Relaxed structures: Mo4C3

One point defect at a time was put into Mo4C3: Mo vacancy (site 1 of 4); Mo vacancy (site 2 of 4); Mo vacancy (site 3 of 4). The perfect cell has 28 atoms. Its lattice was held, and the atoms relaxed.

Mo4C3 (R3m), relaxed in r2SCAN:
{"group": "R3m", "cell": {"a": 3.014, "c": 29.917}, "sites": [["C", "3a", 0, 0, 0.0846], ["C", "3a", 0, 0, 0.5056], ["C", "3a", 0, 0, 0.9958], ["Mo", "3a", 0, 0, 0.2095], ["Mo", "3a", 0, 0, 0.3732], ["Mo", "3a", 0, 0, 0.6212], ["Mo", "3a", 0, 0, 0.7951]]}

A neutral Mo vacancy (site 1 of 4) in Mo4C3 (R3m), 28-atom cell, relaxed in r2SCAN:
{"group": "R3m", "cell": {"a": 6.027, "c": 29.917}, "sites": [["C", "3a", 0, 0, 0.417], ["C", "3a", 0, 0, 0.504], ["C", "3a", 0, 0, 0.9953], ["C", "9b", 0.0051, 0.5025, 0.9943], ["C", "9b", 0.0084, 0.5042, 0.4146], ["C", "9b", 0.167, 0.3341, 0.8373], ["Mo", "3a", 0, 0, 0.2894], ["Mo", "3a", 0, 0, 0.7013], ["Mo", "3a", 0, 0, 0.8774], ["Mo", "9b", 0.0081, 0.504, 0.8759], ["Mo", "9b", 0.0083, 0.5042, 0.7088], ["Mo", "9b", 0.1675, 0.3349, 0.6239], ["Mo", "9b", 0.1703, 0.3405, 0.4615]]}

A neutral Mo vacancy (site 1 of 4) in Mo4C3 (R3m), 28-atom cell, relaxed in PBEsol:
{"group": "R3m", "cell": {"a": 5.993, "c": 29.702}, "sites": [["C", "3a", 0, 0, 0.0832], ["C", "3a", 0, 0, 0.5047], ["C", "3a", 0, 0, 0.9961], ["C", "9b", 0.0025, 0.5013, 0.9964], ["C", "9b", 0.169, 0.3381, 0.8389], ["C", "9b", 0.1698, 0.3395, 0.4181], ["Mo", "3a", 0, 0, 0.2108], ["Mo", "3a", 0, 0, 0.6231], ["Mo", "3a", 0, 0, 0.7974], ["Mo", "9b", 0.0013, 0.5007, 0.2093], ["Mo", "9b", 0.0052, 0.5026, 0.3722], ["Mo", "9b", 0.1699, 0.3398, 0.125], ["Mo", "9b", 0.1703, 0.3406, 0.9574]]}

A neutral Mo vacancy (site 2 of 4) in Mo4C3 (R3m), 28-atom cell, relaxed in r2SCAN:
{"group": "R3m", "cell": {"a": 6.027, "c": 29.917}, "sites": [["C", "3a", 0, 0, 0.0044], ["C", "3a", 0, 0, 0.4893], ["C", "3a", 0, 0, 0.9151], ["C", "9b", 0.0019, 0.501, 0.0056], ["C", "9b", 0.0023, 0.5011, 0.9161], ["C", "9b", 0.0076, 0.5038, 0.4949], ["Mo", "3a", 0, 0, 0.2032], ["Mo", "3a", 0, 0, 0.6274], ["Mo", "3a", 0, 0, 0.7866], ["Mo", "9b", 0.0098, 0.5049, 0.3762], ["Mo", "9b", 0.0109, 0.5055, 0.205], ["Mo", "9b", 0.0129, 0.5064, 0.7919], ["Mo", "9b", 0.1681, 0.3362, 0.9621]]}

A neutral Mo vacancy (site 2 of 4) in Mo4C3 (R3m), 28-atom cell, relaxed in PBEsol:
{"group": "R3m", "cell": {"a": 5.993, "c": 29.702}, "sites": [["C", "3a", 0, 0, 0.0096], ["C", "3a", 0, 0, 0.4958], ["C", "3a", 0, 0, 0.5847], ["C", "9b", 0.1679, 0.3358, 0.9171], ["C", "9b", 0.1687, 0.3373, 0.8278], ["C", "9b", 0.1701, 0.3401, 0.3386], ["Mo", "3a", 0, 0, 0.2965], ["Mo", "3a", 0, 0, 0.713], ["Mo", "3a", 0, 0, 0.8726], ["Mo", "9b", 0.0026, 0.5013, 0.8714], ["Mo", "9b", 0.1711, 0.3421, 0.6283], ["Mo", "9b", 0.1714, 0.3427, 0.4573], ["Mo", "9b", 0.1722, 0.3444, 0.0417]]}

A neutral Mo vacancy (site 3 of 4) in Mo4C3 (R3m), 28-atom cell, relaxed in r2SCAN:
{"group": "R3m", "cell": {"a": 6.027, "c": 29.917}, "sites": [["C", "3a", 0, 0, 0.0068], ["C", "3a", 0, 0, 0.4948], ["C", "3a", 0, 0, 0.9157], ["C", "9b", 0.0013, 0.5006, 0.0043], ["C", "9b", 0.011, 0.5055, 0.4923], ["C", "9b", 0.1671, 0.3341, 0.2489], ["Mo", "3a", 0, 0, 0.2054], ["Mo", "3a", 0, 0, 0.3799], ["Mo", "3a", 0, 0, 0.6257], ["Mo", "9b", 0.0005, 0.5002, 0.6271], ["Mo", "9b", 0.0048, 0.5024, 0.3793], ["Mo", "9b", 0.0057, 0.5028, 0.7927], ["Mo", "9b", 0.1744, 0.3488, 0.536]]}

A neutral Mo vacancy (site 3 of 4) in Mo4C3 (R3m), 28-atom cell, relaxed in PBEsol:
{"group": "R3m", "cell": {"a": 5.993, "c": 29.702}, "sites": [["C", "3a", 0, 0, 0.0843], ["C", "3a", 0, 0, 0.5049], ["C", "3a", 0, 0, 0.9939], ["C", "9b", 0.0008, 0.5004, 0.0844], ["C", "9b", 0.1669, 0.3338, 0.329], ["C", "9b", 0.1735, 0.347, 0.8412], ["Mo", "3a", 0, 0, 0.3738], ["Mo", "3a", 0, 0, 0.6204], ["Mo", "3a", 0, 0, 0.7949], ["Mo", "9b", 0.0131, 0.5065, 0.797], ["Mo", "9b", 0.167, 0.3339, 0.7063], ["Mo", "9b", 0.1676, 0.3352, 0.9542], ["Mo", "9b", 0.1689, 0.3378, 0.5406]]}
